Relaxed structures: WVS4

In a sheet of WVS4, every V atom was replaced by Nb, Mo or Ta. Each began in the structure of WVS4, and the atoms and the in-plane lattice relaxed within its symmetry.

A sheet of WTaS4, held on the lattice of WVS4, relaxed in PBE (GPAW):
6
Lattice="5.54 0 0 0 3.1907 0 0 0 16.0546" pbc="T T F"
S 3.684 0 6.427
S 0.96 1.595 6.451
W 1.872 0 8.025
Ta 4.61 1.595 8.025
S 3.684 0 9.624
S 0.96 1.595 9.599
